Relaxed structures: HfSn4S3Se7

One point defect at a time was put into HfSn4S3Se7: S-on-Se antisite (site 3 of 7); Se vacancy (site 7 of 7); H interstitial. The perfect cell has 45 atoms. Its lattice was held, and the atoms relaxed.

HfSn4S3Se7 (P3m1), relaxed in rVV10:
{"group": "P3m1", "cell": {"a": 3.845, "c": 30.167}, "sites": [["Hf", "1a", 0, 0, 0.6014], ["S", "1b", "1/3", "2/3", 0.7489], ["S", "1b", "1/3", "2/3", 0.9452], ["S", "1c", "2/3", "1/3", 0.4541], ["Se", "1b", "1/3", "2/3", 0.1456], ["Se", "1b", "1/3", "2/3", 0.3515], ["Se", "1b", "1/3", "2/3", 0.5495], ["Se", "1c", "2/3", "1/3", 0.0479], ["Se", "1c", "2/3", "1/3", 0.2542], ["Se", "1c", "2/3", "1/3", 0.6533], ["Se", "1c", "2/3", "1/3", 0.8514], ["Sn", "1a", 0, 0, 0.1999], ["Sn", "1a", 0, 0, 0.4056], ["Sn", "1a", 0, 0, 0.7975], ["Sn", "1a", 0, 0, 0.9939]]}

A neutral S-on-Se antisite (site 3 of 7) in HfSn4S3Se7 (P3m1), 45-atom cell, relaxed in r2SCAN+D3(BJ):
{"group": "P31m", "cell": {"a": 6.514, "c": 30.691}, "sites": [["Hf", "3c", 0, 0.3333, 0.6007], ["S", "1a", 0, 0, 0.3579], ["S", "1a", 0, 0, 0.7501], ["S", "1a", 0, 0, 0.948], ["S", "2b", "1/3", "2/3", 0.7501], ["S", "2b", "1/3", "2/3", 0.948], ["S", "3c", 0, 0.6658, 0.4513], ["Se", "1a", 0, 0, 0.1489], ["Se", "1a", 0, 0, 0.55], ["Se", "2b", "1/3", "2/3", 0.1489], ["Se", "2b", "1/3", "2/3", 0.3529], ["Se", "2b", "1/3", "2/3", 0.55], ["Se", "3c", 0, 0.6667, 0.0466], ["Se", "3c", 0, 0.6667, 0.6512], ["Se", "3c", 0, 0.6667, 0.8486], ["Se", "3c", 0, 0.6673, 0.2528], ["Sn", "3c", 0, 0.3297, 0.4047], ["Sn", "3c", 0, 0.3333, 0.7969], ["Sn", "3c", 0, 0.3333, 0.2009], ["Sn", "3c", 0, 0.3333, 0.9948]]}

A neutral S-on-Se antisite (site 3 of 7) in HfSn4S3Se7 (P3m1), 45-atom cell, relaxed in rVV10:
{"group": "P31m", "cell": {"a": 6.661, "c": 30.167}, "sites": [["Hf", "3c", 0, 0.3333, 0.6008], ["S", "1a", 0, 0, 0.3559], ["S", "1a", 0, 0, 0.7486], ["S", "1a", 0, 0, 0.9455], ["S", "2b", "1/3", "2/3", 0.7486], ["S", "2b", "1/3", "2/3", 0.9455], ["S", "3c", 0, 0.6661, 0.453], ["Se", "1a", 0, 0, 0.1466], ["Se", "1a", 0, 0, 0.5488], ["Se", "2b", "1/3", "2/3", 0.1467], ["Se", "2b", "1/3", "2/3", 0.3505], ["Se", "2b", "1/3", "2/3", 0.5488], ["Se", "3c", 0, 0.6666, 0.0483], ["Se", "3c", 0, 0.6666, 0.6526], ["Se", "3c", 0, 0.6667, 0.8511], ["Se", "3c", 0, 0.6678, 0.2553], ["Sn", "3c", 0, 0.329, 0.4045], ["Sn", "3c", 0, 0.3333, 0.7973], ["Sn", "3c", 0, 0.3334, 0.9943], ["Sn", "3c", 0, 0.3334, 0.201]]}

A neutral S-on-Se antisite (site 3 of 7) in HfSn4S3Se7 (P3m1), 45-atom cell, relaxed in r2SCAN+rVV10:
{"group": "P31m", "cell": {"a": 6.516, "c": 30.721}, "sites": [["Hf", "3c", 0, 0.3333, 0.6007], ["S", "1a", 0, 0, 0.3581], ["S", "1a", 0, 0, 0.7498], ["S", "1a", 0, 0, 0.9479], ["S", "2b", "1/3", "2/3", 0.7498], ["S", "2b", "1/3", "2/3", 0.9479], ["S", "3c", 0, 0.6658, 0.4516], ["Se", "1a", 0, 0, 0.1489], ["Se", "1a", 0, 0, 0.55], ["Se", "2b", "1/3", "2/3", 0.149], ["Se", "2b", "1/3", "2/3", 0.3532], ["Se", "2b", "1/3", "2/3", 0.55], ["Se", "3c", 0, 0.6667, 0.0465], ["Se", "3c", 0, 0.6667, 0.6513], ["Se", "3c", 0, 0.6667, 0.8484], ["Se", "3c", 0, 0.6673, 0.2529], ["Sn", "3c", 0, 0.3296, 0.4049], ["Sn", "3c", 0, "1/3", 0.201], ["Sn", "3c", 0, "1/3", 0.7966], ["Sn", "3c", 0, 0.3333, 0.9947]]}

A neutral Se vacancy (site 7 of 7) in HfSn4S3Se7 (P3m1), 45-atom cell, relaxed in r2SCAN+D3(BJ):
44
Lattice="0 6.5143 0 -5.6415 -3.2571 0 0 0 30.6906" pbc="T T T"
Se -2.117 -0.942 1.402
Se -4.004 2.303 1.402
Se -0.224 2.3 1.417
Se -3.846 -2.123 4.539
Se -1.967 1.135 4.539
Se -0.086 4.392 4.539
Sn -3.84 0.045 6.134
Sn -0.079 0.045 6.134
Sn -1.96 3.302 6.135
Se -1.954 -1.044 7.728
Se -3.835 2.213 7.728
Se -0.073 2.213 7.727
Se -5.581 1.049 10.858
Se -1.819 1.05 10.858
Se -3.7 4.307 10.858
Sn -3.695 -0.039 12.447
Sn -5.575 3.218 12.447
Sn -1.814 3.218 12.447
S -5.571 -1.128 13.88
S -3.69 2.13 13.88
S -1.81 5.387 13.88
Se -5.481 0.991 16.887
Se -1.719 0.992 16.887
Se -3.6 4.249 16.886
Hf -3.598 -0.094 18.44
Hf -5.48 3.161 18.44
Hf -1.719 3.163 18.443
Se -5.476 -1.182 19.991
Se -3.598 2.08 19.993
Se -1.72 5.332 19.993
S -5.502 0.932 22.936
S -1.678 1.04 22.936
S -3.617 4.259 23.33
Sn -3.536 0.117 24.254
Sn -5.631 3.003 24.254
Sn -1.731 3.17 25.006
Se -1.893 -0.726 26.113
Se -4.079 2.001 26.113
S -4.003 -2.032 29.06
S -2.112 1.245 29.079
S -0.254 4.462 29.079
Sn -4.004 0.133 30.502
Sn -0.237 0.143 30.502
Sn -2.117 3.393 30.527

A neutral Se vacancy (site 7 of 7) in HfSn4S3Se7 (P3m1), 45-atom cell, relaxed in rVV10:
44
Lattice="0 6.6606 0 -5.7682 -3.3303 0 0 0 30.1672" pbc="T T T"
Se -2.177 -0.948 1.438
Se -4.113 2.358 1.438
Se -0.232 2.353 1.465
Se -3.93 -2.173 4.39
Se -2.011 1.16 4.39
Se -0.089 4.49 4.39
Sn -3.92 0.042 6.028
Sn -0.075 0.042 6.028
Sn -1.999 3.373 6.03
Se -1.986 -1.073 7.667
Se -3.91 2.255 7.667
Se -0.063 2.255 7.664
Se -5.696 1.067 10.595
Se -1.85 1.068 10.595
Se -3.773 4.398 10.595
Sn -3.764 -0.048 12.225
Sn -5.687 3.283 12.225
Sn -1.842 3.282 12.226
S -5.679 -1.162 13.69
S -3.757 2.168 13.69
S -1.834 5.499 13.69
Se -5.595 1.008 16.56
Se -1.749 1.009 16.56
Se -3.672 4.339 16.56
Hf -3.67 -0.101 18.124
Hf -5.594 3.227 18.124
Hf -1.748 3.229 18.131
Se -5.589 -1.214 19.689
Se -3.669 2.121 19.691
Se -1.75 5.446 19.691
S -5.636 0.959 22.522
S -1.726 1.069 22.522
S -3.709 4.361 22.879
Sn -3.628 0.112 23.851
Sn -5.758 3.084 23.851
Sn -1.804 3.261 24.62
Se -1.963 -0.744 25.764
Se -4.184 2.071 25.764
S -4.114 -2.066 28.491
S -2.169 1.3 28.519
S -0.289 4.558 28.519
Sn -4.113 0.14 29.971
Sn -0.256 0.16 29.971
Sn -2.177 3.476 30.014

A neutral Se vacancy (site 7 of 7) in HfSn4S3Se7 (P3m1), 45-atom cell, relaxed in r2SCAN+rVV10:
44
Lattice="0 6.5163 0 -5.6433 -3.2582 0 0 0 30.7205" pbc="T T T"
Se -2.116 -0.943 1.403
Se -4.004 2.303 1.403
Se -0.222 2.3 1.418
Se -3.849 -2.123 4.543
Se -1.969 1.136 4.543
Se -0.088 4.394 4.543
Sn -3.843 0.046 6.141
Sn -0.081 0.046 6.141
Sn -1.963 3.304 6.141
Se -1.956 -1.043 7.736
Se -3.838 2.214 7.736
Se -0.075 2.215 7.736
Se -5.586 1.052 10.87
Se -1.824 1.052 10.87
Se -3.705 4.31 10.87
Sn -3.7 -0.037 12.462
Sn -5.581 3.221 12.462
Sn -1.819 3.221 12.462
S -5.576 -1.126 13.898
S -3.695 2.132 13.898
S -1.814 5.391 13.898
Se -5.483 0.992 16.905
Se -1.72 0.993 16.905
Se -3.602 4.251 16.905
Hf -3.599 -0.094 18.459
Hf -5.482 3.162 18.459
Hf -1.719 3.164 18.463
Se -5.478 -1.183 20.012
Se -3.6 2.08 20.014
Se -1.721 5.334 20.014
S -5.501 0.929 22.955
S -1.675 1.04 22.955
S -3.609 4.255 23.346
Sn -3.533 0.112 24.274
Sn -5.627 3.003 24.274
Sn -1.722 3.166 25.029
Se -1.889 -0.729 26.135
Se -4.076 1.999 26.135
S -4.003 -2.034 29.086
S -2.111 1.245 29.104
S -0.253 4.463 29.104
Sn -4.004 0.132 30.531
Sn -0.236 0.142 30.531
Sn -2.116 3.393 30.556

A neutral H interstitial in HfSn4S3Se7 (P3m1), 45-atom cell, relaxed in r2SCAN+D3(BJ):
46
Lattice="0 6.5143 0 -5.6415 -3.2571 0 0 0 30.6906" pbc="T T T"
Se -1.982 -1.065 1.338
Se -3.853 2.189 1.354
Se -0.094 2.186 1.354
H -1.097 4.939 3.724
Se -5.6 1.024 4.436
Se -1.843 0.993 4.57
Se -3.695 4.301 4.57
Sn -1.825 3.144 6.148
Sn -5.549 3.209 6.148
Sn -3.573 -0.146 6.38
Se -5.635 -1.184 7.788
Se -3.705 2.158 7.788
Se -1.705 5.289 7.813
Se -5.616 1.033 10.908
Se -1.861 1.033 10.903
Se -3.739 4.296 10.903
Sn -3.739 -0.05 12.501
Sn -5.62 3.208 12.494
Sn -1.86 3.207 12.494
S -5.626 -1.137 13.928
S -3.741 2.127 13.928
S -1.858 5.378 13.928
Se -1.897 1.057 16.904
Se -3.777 4.315 16.904
Se -0.016 4.314 16.904
Hf -3.778 -0.028 18.458
Hf -1.897 3.229 18.457
Hf -0.017 6.486 18.457
Se -3.778 2.144 20.008
Se -0.017 2.144 20.008
Se -1.898 5.401 20.008
S -3.818 -2.176 22.988
S -1.937 1.081 22.988
S -0.057 4.338 22.988
Sn -3.82 -0.004 24.422
Sn -0.059 -0.004 24.422
Sn -1.939 3.253 24.422
Se -1.941 -1.088 26.008
Se -3.821 2.169 26.008
Se -0.06 2.169 26.008
S -3.856 -2.153 29.013
S -1.976 1.102 29.013
S -0.104 4.365 29.01
Sn -3.87 0.025 30.441
Sn -0.091 0.021 30.447
Sn -1.977 3.269 30.447

A neutral H interstitial in HfSn4S3Se7 (P3m1), 45-atom cell, relaxed in rVV10:
46
Lattice="0 6.6606 0 -5.7682 -3.3303 0 0 0 30.1672" pbc="T T T"
Se -2.044 -1.078 1.369
Se -0.114 2.24 1.394
Se -3.953 2.251 1.394
H -1.015 4.988 3.377
Se -5.722 1.045 4.284
Se -3.819 -2.192 4.432
Se -1.967 1.015 4.432
Sn -1.892 3.235 6.014
Sn -5.704 3.293 6.014
Sn -3.642 -0.156 6.374
Se -0.02 2.131 7.724
Se -3.812 2.224 7.724
Se -1.718 5.394 7.784
Se -1.889 1.046 10.642
Se -3.807 4.385 10.642
Se -5.721 1.044 10.657
Sn -3.807 -0.061 12.295
Sn -5.731 3.272 12.282
Sn -1.887 3.27 12.282
S -5.741 -1.175 13.748
S -3.809 2.171 13.748
S -1.882 5.488 13.748
Se -1.931 1.076 16.588
Se -3.853 4.407 16.588
Se -0.007 4.406 16.587
Hf -3.854 -0.034 18.154
Hf -1.931 3.297 18.153
Hf -0.008 6.627 18.153
Se -3.855 2.187 19.715
Se -0.01 2.187 19.715
Se -1.932 5.517 19.715
S -3.9 -2.228 22.56
S -1.977 1.104 22.56
S -0.055 4.434 22.56
Sn -3.904 -0.005 24.027
Sn -0.058 -0.005 24.027
Sn -1.981 3.325 24.027
Se -1.985 -1.112 25.652
Se -3.908 2.218 25.653
Se -0.063 2.217 25.653
S -3.954 -2.193 28.449
S -2.034 1.133 28.449
S -0.125 4.474 28.44
Sn -3.985 0.042 29.899
Sn -0.106 0.031 29.913
Sn -2.036 3.349 29.913

A neutral H interstitial in HfSn4S3Se7 (P3m1), 45-atom cell, relaxed in r2SCAN+rVV10:
46
Lattice="0 6.5163 0 -5.6433 -3.2582 0 0 0 30.7205" pbc="T T T"
Se -1.978 -1.068 1.339
Se -3.85 2.187 1.355
Se -0.09 2.184 1.355
H -1.101 4.942 3.727
Se -5.604 1.026 4.44
Se -1.851 0.995 4.575
Se -3.701 4.307 4.575
Sn -1.829 3.148 6.154
Sn -5.555 3.211 6.154
Sn -3.577 -0.144 6.391
Se -5.641 -1.183 7.797
Se -3.71 2.162 7.797
Se -1.708 5.293 7.823
Se -5.619 1.034 10.92
Se -1.863 1.034 10.915
Se -3.741 4.298 10.915
Sn -3.742 -0.049 12.516
Sn -5.623 3.21 12.508
Sn -1.862 3.209 12.508
S -5.629 -1.137 13.946
S -3.743 2.128 13.946
S -1.86 5.38 13.946
Se -1.898 1.058 16.921
Se -3.779 4.316 16.921
Se -0.017 4.316 16.921
Hf -3.78 -0.028 18.475
Hf -1.899 3.231 18.475
Hf -0.017 6.489 18.475
Se -3.78 2.145 20.027
Se -0.018 2.145 20.027
Se -1.899 5.403 20.027
S -3.817 -2.178 23.007
S -1.936 1.08 23.007
S -0.055 4.338 23.007
Sn -3.819 -0.005 24.444
Sn -0.057 -0.005 24.444
Sn -1.938 3.253 24.444
Se -1.94 -1.09 26.032
Se -3.82 2.168 26.033
Se -0.058 2.168 26.033
S -3.852 -2.156 29.039
S -1.972 1.1 29.039
S -0.1 4.364 29.036
Sn -3.867 0.023 30.469
Sn -0.087 0.018 30.476
Sn -1.973 3.268 30.476
